Monoclinic PbMg3Se2Te2 from first principles

This crystal was derived from PbCd3Se2Te2 (Pm; itself made from CdSe by substitution) by replacing Cd by Mg.

How was it computed?
The geometry is from PBE (VASP, 450 eV cutoff) under symmetry constraints. Single-point runs followed with the hybrid HSE06@PBE (GPAW). Values from the machine-learned potential SevenNet-l3i5 follow a separate relaxation.

Computing times, on virtual CPUs of a shared server
Method | k-points | One run
PBE (VASP) | 3×5×2 | not given
HSE06@PBE (GPAW) | 2×3×1 | 5.7 min on 4 CPUs
SevenNet-l3i5 | n/a | under 1 s on 1 CPU
One run is the wall time to compute the 16-atom cell from scratch, at fixed geometry with those k-points, plus any analysis of its bands, orbitals and charges, which differs between methods.

A machine-learned potential finds that this structure, once disturbed, distorts and gains at least 17 meV per atom. The HSE06@PBE k-mesh misses a band edge, which was reached by a step of 0.34 eV along the PBE bands. Spin-orbit coupling is left out of the properties listed below, though the crystal holds Pb and Te.

What does the calculation predict?
Band gap (eV): PBE gives 1.47, HSE06@PBE gives 1.98
Formation energy (eV/atom): PBE gives −0.841, SevenNet-l3i5 gives −0.847
Volume per atom (Å³): PBE gives 33.13, SevenNet-l3i5 gives 33.82
Bulk modulus (GPa): SevenNet-l3i5 gives 31

In PBE the gap is indirect; the valence edge is mainly Te p. Local-orbital LDA in the program CP2K has no result, as its relaxation didn't settle in 14 steps.

What is known of its stability?
At 0 K, SevenNet-l3i5 finds no imaginary vibration in a supercell of 32 atoms.

Where are the atoms?
The crystal is monoclinic (Pm). Its primitive cell in extended XYZ format, in Å:
16
Lattice="-0.857 7.5922 0 0 0 4.5031 15.5009 0.0542 0" pbc="T T T"
Se 0.615 1.297 2.252
Se 8.296 1.401 0
Se 12.002 7.303 0
Se 12.566 3.672 2.252
Mg 15.424 0.18 0
Mg -0.324 3.725 2.252
Mg 3.186 5.432 0
Mg 3.241 1.471 2.252
Mg 7.689 0.173 2.252
Mg 11.445 6.02 2.252
Te 0.382 5.238 0
Te 4.073 2.827 0
Te 4.135 6.814 2.252
Te 8.651 5.548 2.252
Pb 7.114 4.013 0
Pb 11.334 2.233 0